K3NaOBr2 (I4mm)

This crystal was modelled from K4OBr2 (I4/mmm) by replacing 25% of the K by Na in an ordered pattern.

Method
VASP relaxed the cell in PBEsol, with PBE PAW potentials (O, Na_pv, K_sv, Br), a 520 eV cutoff, Gaussian smearing of 0.02 eV. That geometry also served for the hybrid HSE06@PBE (GPAW) and rSCAN (VASP). A copy was also relaxed with the machine-learned potential MACE-MPA-0.

Computing times, on virtual CPUs of a shared Intel Xeon server
Method | k-points | One run
PBEsol (VASP) | 6×6×6 | not given
rSCAN (VASP) | 6×6×6 | not given
HSE06@PBE (GPAW) | 3×3×3 | 2.8 min on 4 CPUs
MACE-MPA-0 | n/a | under 1 s on 1 CPU
One run is the wall time to compute the 7-atom cell from scratch, at fixed geometry with those k-points, plus any analysis of its bands, orbitals and charges, which differs between methods.

A machine-learned potential finds that this structure, once disturbed, distorts and gains at least 14 meV per atom. The formation energy's elemental references include the Br2 molecule.

Structure
The crystal is tetragonal (I4mm). Its primitive cell in extended XYZ format, in Å:
7
Lattice="-3.6461 0 -3.6461 3.6461 0 -3.6461 0 -7.7158 -3.6461" pbc="T T T"
O 0 -7.583 -3.646
Na 0 -5.367 -3.646
K 1.823 -7.643 -5.469
K 0 -2.405 -7.292
K -1.823 -7.643 -5.469
Br 0 -2.402 -3.646
Br 0 -5.537 -7.292

Properties
Property | Method and value
Band gap (eV) | PBEsol gives 1.05, HSE06@PBE gives 2.58, rSCAN gives 1.46
Formation energy (eV/atom) | PBEsol gives −1.489, MACE-MPA-0 gives −1.538
Volume per atom (Å³) | PBEsol gives 29.31, MACE-MPA-0 gives 30.53
Harmonic-mean electron mass (m_e) | PBEsol gives 0.377, rSCAN gives 0.407

In PBEsol the gap is direct; the valence edge is mainly O p.

Stability
At 0 K, PBEsol finds a vibration that is very soft or unstable.